Relaxed structures: CuAlO2

A uniaxial stress strained CuAlO2 along [1-100]. Positive strain is tensile. The atoms and the rest of the lattice relaxed, so that the only stress is the imposed one.

CuAlO2 (P63/mmc), relaxed in MS-B86bl (VASP):
{"group": "P6_3/mmc", "cell": {"a": 2.868, "c": 11.396}, "sites": [["Al", "2a", 0, 0, 0], ["Cu", "2c", "1/3", "2/3", 0.25], ["O", "4f", "1/3", "2/3", 0.0849]]}

CuAlO2 (P63/mmc), -1.5% uniaxial strain along [1-100], relaxed in r2SCAN (VASP):
{"group": "Cmcm", "cell": {"a": 2.853, "b": 4.85, "c": 11.335}, "sites": [["Al", "4a", 0, 0, 0], ["Cu", "4c", 0, 0.3331, 0.75], ["O", "8f", 0, 0.3335, 0.5853]]}

CuAlO2 (P63/mmc), -1.5% uniaxial strain along [1-100], relaxed in PBEsol (Quantum ESPRESSO):
{"group": "Cmcm", "cell": {"a": 2.86, "b": 4.862, "c": 11.308}, "sites": [["Al", "4a", 0, 0, 0], ["Cu", "4c", 0, 0.3331, 0.75], ["O", "8f", 0, 0.3337, 0.5859]]}

CuAlO2 (P63/mmc), -1.5% uniaxial strain along [1-100], relaxed in LDA (VASP):
{"group": "Cmcm", "cell": {"a": 2.834, "b": 4.819, "c": 11.202}, "sites": [["Al", "4a", 0, 0, 0], ["Cu", "4c", 0, 0.3334, 0.75], ["O", "8f", 0, 0.3338, 0.5862]]}

CuAlO2 (P63/mmc), -1.5% uniaxial strain along [1-100], relaxed in MS-B86bl (VASP):
{"group": "Cmcm", "cell": {"a": 2.878, "b": 4.893, "c": 11.416}, "sites": [["Al", "4a", 0, 0, 0], ["Cu", "4c", 0, 0.3282, 0.75], ["O", "8f", 0, 0.333, 0.5851]]}

CuAlO2 (P63/mmc), -3% uniaxial strain along [1-100], relaxed in r2SCAN (VASP):
{"group": "Cmcm", "cell": {"a": 2.864, "b": 4.776, "c": 11.355}, "sites": [["Al", "4a", 0, 0, 0], ["Cu", "4c", 0, 0.333, 0.75], ["O", "8f", 0, 0.3341, 0.5855]]}

CuAlO2 (P63/mmc), -3% uniaxial strain along [1-100], relaxed in PBEsol (Quantum ESPRESSO):
{"group": "Cmcm", "cell": {"a": 2.871, "b": 4.788, "c": 11.329}, "sites": [["Al", "4a", 0, 0, 0], ["Cu", "4c", 0, 0.333, 0.75], ["O", "8f", 0, 0.3344, 0.5862]]}

CuAlO2 (P63/mmc), -3% uniaxial strain along [1-100], relaxed in LDA (VASP):
{"group": "Cmcm", "cell": {"a": 2.845, "b": 4.745, "c": 11.224}, "sites": [["Al", "4a", 0, 0, 0], ["Cu", "4c", 0, 0.3337, 0.75], ["O", "8f", 0, 0.3347, 0.5864]]}

CuAlO2 (P63/mmc), -3% uniaxial strain along [1-100], relaxed in MS-B86bl (VASP):
{"group": "Cmcm", "cell": {"a": 2.889, "b": 4.819, "c": 11.437}, "sites": [["Al", "4a", 0, 0, 0], ["Cu", "4c", 0, 0.333, 0.75], ["O", "8f", 0, 0.334, 0.5854]]}

CuAlO2 (P63/mmc), -4.5% uniaxial strain along [1-100], relaxed in r2SCAN (VASP):
{"group": "Cmcm", "cell": {"a": 2.877, "b": 4.702, "c": 11.374}, "sites": [["Al", "4a", 0, 0, 0], ["Cu", "4c", 0, 0.3332, 0.75], ["O", "8f", 0, 0.3349, 0.5858]]}

CuAlO2 (P63/mmc), -4.5% uniaxial strain along [1-100], relaxed in PBEsol (Quantum ESPRESSO):
{"group": "Cmcm", "cell": {"a": 2.884, "b": 4.714, "c": 11.351}, "sites": [["Al", "4a", 0, 0, 0], ["Cu", "4c", 0, 0.3333, 0.75], ["O", "8f", 0, 0.3354, 0.5864]]}

CuAlO2 (P63/mmc), -4.5% uniaxial strain along [1-100], relaxed in LDA (VASP):
{"group": "Cmcm", "cell": {"a": 2.858, "b": 4.672, "c": 11.245}, "sites": [["Al", "4a", 0, 0, 0], ["Cu", "4c", 0, 0.3341, 0.75], ["O", "8f", 0, 0.3358, 0.5867]]}

CuAlO2 (P63/mmc), -4.5% uniaxial strain along [1-100], relaxed in MS-B86bl (VASP):
{"group": "Cmcm", "cell": {"a": 2.901, "b": 4.744, "c": 11.458}, "sites": [["Al", "4a", 0, 0, 0], ["Cu", "4c", 0, 0.3322, 0.75], ["O", "8f", 0, 0.3347, 0.5857]]}

CuAlO2 (P63/mmc), -4.5% uniaxial strain along [1-100], other dimensions held, relaxed in r2SCAN (VASP):
{"group": "Cmcm", "cell": {"a": 2.843, "b": 4.702, "c": 11.315}, "sites": [["Al", "4a", 0, 0, 0], ["Cu", "4c", 0, 0.3334, 0.75], ["O", "8f", 0, 0.3348, 0.5859]]}

CuAlO2 (P63/mmc), -4.5% uniaxial strain along [1-100], other dimensions held, relaxed in PBEsol (Quantum ESPRESSO):
{"group": "Cmcm", "cell": {"a": 2.85, "b": 4.714, "c": 11.286}, "sites": [["Al", "4a", 0, 0, 0], ["Cu", "4c", 0, 0.3335, 0.75], ["O", "8f", 0, 0.3352, 0.5866]]}

CuAlO2 (P63/mmc), -4.5% uniaxial strain along [1-100], other dimensions held, relaxed in LDA (VASP):
{"group": "Cmcm", "cell": {"a": 2.825, "b": 4.672, "c": 11.18}, "sites": [["Al", "4a", 0, 0, 0], ["Cu", "4c", 0, 0.3341, 0.75], ["O", "8f", 0, 0.3355, 0.5868]]}

CuAlO2 (P63/mmc), -4.5% uniaxial strain along [1-100], other dimensions held, relaxed in MS-B86bl (VASP):
{"group": "Cmcm", "cell": {"a": 2.868, "b": 4.744, "c": 11.396}, "sites": [["Al", "4a", 0, 0, 0], ["Cu", "4c", 0, 0.333, 0.75], ["O", "8f", 0, 0.3347, 0.5858]]}
